Relaxed structures: ZrNiBi

In ZrNiBi, a fraction x of the Ni atoms was replaced by Pd. Every composition used one cell of 12 atoms with 4 of these sites, and the atoms and the lattice relaxed.

ZrNiBi (Pmma), relaxed in r2SCAN+D3(BJ) (VASP):
{"group": "Pmma", "cell": {"a": 4.036, "b": 3.261, "c": 9.977}, "sites": [["Bi", "2f", 0.25, 0.5, 0.6591], ["Ni", "2f", 0.25, 0.5, 0.9315], ["Zr", "2e", 0.25, 0, 0.1433]]}

ZrNiBi (Pmma), relaxed in rev-vdW-DF2 (VASP):
{"group": "Pmma", "cell": {"a": 4.027, "b": 3.288, "c": 10.025}, "sites": [["Bi", "2e", 0.25, 0, 0.6571], ["Ni", "2e", 0.25, 0, 0.9307], ["Zr", "2f", 0.25, 0.5, 0.1422]]}

Zr4Ni3PdBi4 (Fmm2), unstable to distortion according to a learned potential, relaxed in rev-vdW-DF2 (VASP):
{"group": "Fmm2", "cell": {"a": 6.575, "b": 8.216, "c": 20.168}, "sites": [["Bi", "4a", 0, 0, 0.4485], ["Bi", "4a", 0, 0, 0.9551], ["Bi", "8c", 0, 0.2474, 0.7958], ["Ni", "4a", 0, 0, 0.0906], ["Ni", "8c", 0, 0.2426, 0.1607], ["Pd", "4a", 0, 0, 0.5898], ["Zr", "8b", 0.25, 0.25, 0.0525], ["Zr", "8d", 0.2458, 0, 0.199]]}

Zr2NiPdBi2 (Pmm2), relaxed in r2SCAN+D3(BJ) (VASP):
{"group": "Pmm2", "cell": {"a": 3.264, "b": 4.164, "c": 10.141}, "sites": [["Bi", "1c", 0.5, 0, 0.3481], ["Bi", "1d", 0.5, 0.5, 0.6608], ["Ni", "1d", 0.5, 0.5, 0.9257], ["Pd", "1c", 0.5, 0, 0.0695], ["Zr", "1a", 0, 0, 0.8462], ["Zr", "1b", 0, 0.5, 0.1496]]}

Zr2NiPdBi2 (Pmm2), relaxed in rev-vdW-DF2 (VASP):
{"group": "Pmm2", "cell": {"a": 3.285, "b": 4.163, "c": 10.173}, "sites": [["Bi", "1c", 0.5, 0, 0.3498], ["Bi", "1d", 0.5, 0.5, 0.659], ["Ni", "1d", 0.5, 0.5, 0.9252], ["Pd", "1c", 0.5, 0, 0.0701], ["Zr", "1a", 0, 0, 0.8471], ["Zr", "1b", 0, 0.5, 0.1488]]}

Zr4NiPd3Bi4 (Fmm2), unstable to distortion according to a learned potential, relaxed in rev-vdW-DF2 (VASP):
{"group": "Fmm2", "cell": {"a": 6.55, "b": 8.445, "c": 20.524}, "sites": [["Bi", "4a", 0, 0, 0.4495], ["Bi", "4a", 0, 0, 0.9555], ["Bi", "8c", 0, 0.2481, 0.7995], ["Ni", "4a", 0, 0, 0.0871], ["Pd", "4a", 0, 0, 0.5872], ["Pd", "8c", 0, 0.2426, 0.1613], ["Zr", "8b", 0.25, 0.25, 0.0473], ["Zr", "8d", 0.2493, 0, 0.2022]]}

ZrPdBi (Pmma), relaxed in r2SCAN+D3(BJ) (VASP):
{"group": "Pmma", "cell": {"a": 4.267, "b": 3.24, "c": 10.329}, "sites": [["Bi", "2e", 0.25, 0, 0.6522], ["Pd", "2e", 0.25, 0, 0.9243], ["Zr", "2f", 0.25, 0.5, 0.161]]}

ZrPdBi (Pmma), relaxed in rev-vdW-DF2 (VASP):
{"group": "Pmma", "cell": {"a": 4.277, "b": 3.243, "c": 10.376}, "sites": [["Bi", "2f", 0.25, 0.5, 0.651], ["Pd", "2f", 0.25, 0.5, 0.9243], ["Zr", "2e", 0.25, 0, 0.1608]]}
